Relaxed structures: TaNb4N5

Hydrostatic pressure was applied to TaNb4N5. The atoms and the lattice relaxed at each pressure.

TaNb4N5 (C2/m), unstable to distortion according to a learned potential, relaxed in r2SCAN (VASP):
{"group": "C2/m", "cell": {"a": 10.413, "b": 3.066, "c": 7.763, "beta": 119.03}, "sites": [["N", "2c", 0, 0, 0.5], ["N", "4i", 0.0799, 0.5, 0.8818], ["N", "4i", 0.1937, 0, 0.2764], ["Nb", "4i", 0.1227, 0.5, 0.4207], ["Nb", "4i", 0.2052, 0, 0.8291], ["Ta", "2a", 0, 0, 0]]}

TaNb4N5 (C2/m), unstable to distortion according to a learned potential, relaxed in optB88-vdW (SIESTA):
{"group": "C2/m", "cell": {"a": 10.469, "b": 3.089, "c": 7.767, "beta": 119.05}, "sites": [["N", "2c", 0, 0, 0.5], ["N", "4i", 0.0817, 0.5, 0.8833], ["N", "4i", 0.1935, 0, 0.2789], ["Nb", "4i", 0.1197, 0.5, 0.4198], ["Nb", "4i", 0.2045, 0, 0.8243], ["Ta", "2a", 0, 0, 0]]}

TaNb4N5 (C2/m), at 5 GPa, relaxed in r2SCAN (VASP):
{"group": "C2/m", "cell": {"a": 10.362, "b": 3.051, "c": 7.717, "beta": 119.06}, "sites": [["N", "2c", 0, 0, 0.5], ["N", "4i", 0.0801, 0.5, 0.8815], ["N", "4i", 0.1939, 0, 0.277], ["Nb", "4i", 0.122, 0.5, 0.4202], ["Nb", "4i", 0.2051, 0, 0.8281], ["Ta", "2a", 0, 0, 0]]}

TaNb4N5 (C2/m), at 5 GPa, relaxed in PBEsol (VASP):
{"group": "C2/m", "cell": {"a": 10.289, "b": 3.045, "c": 7.595, "beta": 119.16}, "sites": [["N", "2c", 0, 0, 0.5], ["N", "4i", 0.0847, 0.5, 0.884], ["N", "4i", 0.1939, 0, 0.2837], ["Nb", "4i", 0.1161, 0.5, 0.4175], ["Nb", "4i", 0.2047, 0, 0.8183], ["Ta", "2a", 0, 0, 0]]}

TaNb4N5 (C2/m), at 5 GPa, relaxed in optB88-vdW (SIESTA):
{"group": "C2/m", "cell": {"a": 10.42, "b": 3.073, "c": 7.717, "beta": 119.08}, "sites": [["N", "2c", 0, 0, 0.5], ["N", "4i", 0.082, 0.5, 0.8831], ["N", "4i", 0.1934, 0, 0.2797], ["Nb", "4i", 0.1189, 0.5, 0.4196], ["Nb", "4i", 0.2045, 0, 0.8231], ["Ta", "2a", 0, 0, 0]]}

TaNb4N5 (C2/m), at 10 GPa, relaxed in r2SCAN (VASP):
{"group": "C2/m", "cell": {"a": 10.32, "b": 3.036, "c": 7.673, "beta": 119.09}, "sites": [["N", "2c", 0, 0, 0.5], ["N", "4i", 0.0802, 0.5, 0.8812], ["N", "4i", 0.1938, 0, 0.2775], ["Nb", "4i", 0.1214, 0.5, 0.4202], ["Nb", "4i", 0.2051, 0, 0.8272], ["Ta", "2a", 0, 0, 0]]}

TaNb4N5 (C2/m), at 10 GPa, relaxed in PBEsol (VASP):
{"group": "C2/m", "cell": {"a": 10.244, "b": 3.033, "c": 7.55, "beta": 119.18}, "sites": [["N", "2c", 0, 0, 0.5], ["N", "4i", 0.0853, 0.5, 0.8842], ["N", "4i", 0.1937, 0, 0.2844], ["Nb", "4i", 0.1153, 0.5, 0.4172], ["Nb", "4i", 0.2045, 0, 0.8168], ["Ta", "2a", 0, 0, 0]]}

TaNb4N5 (C2/m), at 10 GPa, relaxed in optB88-vdW (SIESTA):
{"group": "C2/m", "cell": {"a": 10.372, "b": 3.059, "c": 7.671, "beta": 119.1}, "sites": [["N", "2c", 0, 0, 0.5], ["N", "4i", 0.0824, 0.5, 0.8832], ["N", "4i", 0.1934, 0, 0.2803], ["Nb", "4i", 0.1183, 0.5, 0.4192], ["Nb", "4i", 0.2045, 0, 0.8219], ["Ta", "2a", 0, 0, 0]]}

TaNb4N5 (C2/m), at 15 GPa, relaxed in r2SCAN (VASP):
{"group": "C2/m", "cell": {"a": 10.274, "b": 3.024, "c": 7.634, "beta": 119.11}, "sites": [["N", "2c", 0, 0, 0.5], ["N", "4i", 0.0805, 0.5, 0.8811], ["N", "4i", 0.194, 0, 0.2781], ["Nb", "4i", 0.1207, 0.5, 0.4197], ["Nb", "4i", 0.2051, 0, 0.8262], ["Ta", "2a", 0, 0, 0]]}

TaNb4N5 (C2/m), at 15 GPa, relaxed in PBEsol (VASP):
{"group": "C2/m", "cell": {"a": 10.203, "b": 3.022, "c": 7.512, "beta": 119.22}, "sites": [["N", "2c", 0, 0, 0.5], ["N", "4i", 0.0857, 0.5, 0.8845], ["N", "4i", 0.1936, 0, 0.285], ["Nb", "4i", 0.1147, 0.5, 0.417], ["Nb", "4i", 0.2044, 0, 0.8157], ["Ta", "2a", 0, 0, 0]]}

TaNb4N5 (C2/m), at 15 GPa, relaxed in optB88-vdW (SIESTA):
{"group": "C2/m", "cell": {"a": 10.327, "b": 3.047, "c": 7.625, "beta": 119.12}, "sites": [["N", "2c", 0, 0, 0.5], ["N", "4i", 0.0828, 0.5, 0.8833], ["N", "4i", 0.1933, 0, 0.2809], ["Nb", "4i", 0.1176, 0.5, 0.4189], ["Nb", "4i", 0.2043, 0, 0.8207], ["Ta", "2a", 0, 0, 0]]}
